Crystal record: NiZnV2O7 (C2)

The starting structure is that of CuZnV2O7 (C2), with Cu replaced by Ni.

Method
VASP relaxed the atoms and the lattice in PBE+U, with PBE PAW potentials (O, V_pv, Ni_pv, Zn), a 520 eV cutoff, Gaussian smearing of 0.05 eV, U = 3.25 eV on V d, U = 6.2 eV on Ni d and 4×4×3 k-points along the computed cell's own vectors. r2SCAN was run once at that geometry, with no U, from the same starting spins. The spins are collinear and spin–orbit coupling is left out, so no moment has an orbital part. An atom's moment is the part within a sphere round it, so the atoms' moments needn't add up to the cell's. In a test, such moments on V to Ni lay typically 0.2 to 0.4 μB from measured ordered moments. In a test, a search of spin orders like the one below ended with antiparallel spins for three in four known antiferromagnets, and with parallel ones for seven in eight ferromagnets.

Computing times, on virtual CPUs of a shared Intel Xeon server
Method | k-points | Work | Runs | Total CPU time
PBE+U (VASP) | 4×4×3 | 1 cell of 22 atoms, relaxed | 6 | 4.1 h
r2SCAN (VASP) | 4×4×3 | 1 cell of 22 atoms, fixed geometry | 1 | 63 min
A total includes any relaxation, mostly from another method's geometry, and further runs for band edges, spin states, other properties or references, whose cells and meshes can differ.

The PBE+U formation energy is against the pure elements, each relaxed by the same method but with no U on V or Ni. It includes the fitted corrections of Wang et al. (2021) that the Materials Project uses: −0.687 eV for each O, −1.700 eV for each V and −2.541 eV for each Ni. In a test on known compounds, such values lay typically 0.05 eV per atom from measured enthalpies, and over 0.18 in one case of ten. It doesn't show whether the crystal is stable against other compounds.

Structure
The crystal is monoclinic, C2 (No. 5), with a = 7.687 Å, b = 8.344 Å, c = 10.287 Å, β = 111.4°. These and the sites are of the conventional cell, and the computed one has 22 atoms.

Element | Site | Position | Spin moment in PBE+U (μB) | Spin moment in r2SCAN (μB)
O | 4c | 0.1051, 0.1029, 0.3501 | 0.02 | 0.05
O | 4c | 0.3850, 0.4098, 0.1468 | 0.01 | 0.03
O | 4c | 0.2301, 0.2627, 0.6190 | 0.02 | 0.04
O | 4c | 0.2213, 0.7358, 0.1120 | 0.01 | 0.03
O | 2b | 0, 0.6545, 1/2 | 0.00 | 0.00
O | 2a | 0, 0.3225, 0 | 0.00 | 0.01
O | 4c | 0.2560, 0.4126, 0.3819 | 0.01 | 0.03
O | 4c | 0.2744, 0.0869, 0.1342 | 0.00 | 0.00
V | 4c | 0.2679, 0.2345, 0.4615 | 0.06 | 0.06
V | 4c | 0.2391, 0.2611, 0.0437 | 0.04 | 0.04
Ni | 4c | 0.1755, 0.0782, 0.7297 | 1.79 | 1.67
Zn | 4c | 0.1692, 0.9269, 0.2278 | 0.00 | 0.00

Results
Property | Method and value
Net spin moment of the 22-atom cell | PBE+U gives 4.00 μB, r2SCAN gives 4.00 μB
Formation energy | PBE+U gives −2.069 eV/atom
Volume | PBE+U gives 13.96 Å³ per atom

In PBE+U the state given has parallel spins, and a gap at the computed k-points. Its spins started with sizes of 3 μB on V and 1 μB on Ni. The crystal was first relaxed from a start with parallel spins, and one other pattern of signs was then tried at that geometry. The first state is the one given. The other had antiparallel spins that cancel, and lay within 1 meV per atom of Ni of it, above or below. So small a difference leaves the true order open. The relaxation kept the symmetry of the atoms and their starting spins. Any distortions of under 0.02 Å were then averaged out.